Computed properties of Cu2AuBiSe4 (I-42m)

This crystal was modelled from Cu3BiSe4 (I-42m) by replacing 33.3% of the Cu by Au in an ordered pattern.

Method
r2SCAN: meta-GGA DFT, gave the structure
HSE06: hybrid DFT, relaxed for itself
PBEsol: plane-wave DFT, relaxed for itself
SevenNet-0: machine-learned potential, relaxed for itself

Computing times, on virtual CPUs of a shared Intel Xeon server
Method | k-points | One run
r2SCAN | 8×8×8 | 2.7 min on 2 CPUs
PBEsol | 8×8×8 | 3.8 min on 1 CPU
r2SCAN+rVV10 | 8×8×8 | 2.9 min on 1 CPU
HSE06 | 7×7×7 | 2.8 min on 12 CPUs
SevenNet-0 | n/a | under 1 s on 1 CPU
One run is the wall time to compute the 8-atom cell from scratch, at fixed geometry with those k-points, plus any analysis of its bands, orbitals and charges, which differs between methods.

HSE06 tends to make a metal's bands too wide and its moments too large, so a GGA is often nearer to measurement. The density of states is a broadened average over interpolated bands, and can be 20% or more from the value at the Fermi level itself.

Structure
The crystal is tetragonal (I-42m). Its primitive cell in fractional coordinates:
a, b, c = 7.189, 7.189, 7.189 Å; α, β, γ = 132.51°, 132.51°, 69.42°
Au 0.5 0.5 0
Cu 0.25 0.75 0.5
Cu 0.75 0.25 0.5
Se 0.1203 0.59 0
Se 0.41 0.41 0.5302
Se 0.59 0.1203 0
Se 0.8797 0.8797 0.4698
Bi 0 0 0

Properties
Property | r2SCAN | HSE06 | PBEsol | SevenNet-0
Formation energy (eV/atom) | −0.142 | −0.139 | −0.080 | −0.181
Volume per atom (Å³) | 24.76 | 24.88 | 24.13 | 25.43
Bulk modulus (GPa) | n/a | n/a | 67 | 55
Density of states within 0.4 eV of E_F (states/eV per atom) | 0.59 | 0.31 | 0.59 | n/a
Shear modulus (GPa) | n/a | n/a | 12 | 6

It has no band gap in r2SCAN. It has none in HSE06 either.

Stability
At 0 K, r2SCAN finds no imaginary vibration at the zone centre.